Computed properties of Mo4IrRhCu2 (P4/mmm)

Mo4IrRhCu2 was derived from Mo2RhCo (I4/mmm) by making a 1 + 1 superlattice of Rh and Ir (001) planes, then replacing Co by Cu.

Our DFT code relaxed the cell in r2SCAN, with our DFT code's soft PAW datasets, plane waves to 500 eV, Gaussian smearing of 0.1 eV. A copy was also relaxed with the hybrid HSE06 (our DFT code), PBEsol (our DFT code) and the machine-learned potential PET-OMat-S.

Computing times, on virtual CPUs of a shared AMD EPYC server
Method | k-points | One run
r2SCAN (our DFT code) | 9×9×5 | 41 s on 1 CPU
PBEsol (our DFT code) | 9×9×5 | 25 s on 1 CPU
r2SCAN (our DFT code, second run) | 9×9×5 | 29 s on 1 CPU
mBEEF (VASP) | 9×9×5 | not given
HSE06 (our DFT code) | 7×7×4 | 42 s on 4 CPUs
HSEsol (our DFT code) | 7×7×4 | 50 s on 4 CPUs
PET-OMat-S | n/a | under 1 s on 1 CPU
One run is the wall time to compute the 8-atom cell from scratch, at fixed geometry with those k-points, plus any analysis of its bands, orbitals and charges, which differs between methods.

HSE06 tends to make a metal's bands too wide and its moments too large, so a GGA is often nearer to measurement. The density of states is a broadened average over interpolated bands, and can be 20% or more from the value at the Fermi level itself.

The crystal is tetragonal (P4/mmm). Its primitive cell in POSCAR format:
Mo4IrRhCu2
1.0
3.7159 0 0
0 3.7159 0
0 0 8.185
Cu Mo Ir Rh
2 4 1 1
Direct
0 0 0
0.5 0.5 0.5
0 0.5 0.2502
0.5 0 0.7498
0.5 0 0.2502
0 0.5 0.7498
0.5 0.5 0
0 0 0.5

Property | Method and value
Formation energy (eV/atom) | r2SCAN gives 0.078, HSE06 gives 0.136, PBEsol gives 0.064, PET-OMat-S gives 0.056
Volume per atom (Å³) | r2SCAN gives 14.13, HSE06 gives 13.98, PBEsol gives 13.91, PET-OMat-S gives 14.34
Bulk modulus (GPa) | r2SCAN gives 260, PBEsol gives 268, PET-OMat-S gives 232
Density of states at E_F (states/eV per atom) | r2SCAN gives 1.06, HSE06 gives 0.75, PBEsol gives 1.13
Shear modulus (GPa) | r2SCAN gives 64, PBEsol gives 77, PET-OMat-S gives 86
Highest phonon at Γ (cm⁻¹) | PBEsol gives 224, PET-OMat-S gives 220

It has no band gap in r2SCAN. It has none in HSE06 or HSEsol either.

At 0 K, PBEsol finds no imaginary vibration at the zone centre, though HSE06 finds it unstable, with imaginary vibration at the zone centre (down to 80i cm⁻¹). In r2SCAN it is unstable against its elements.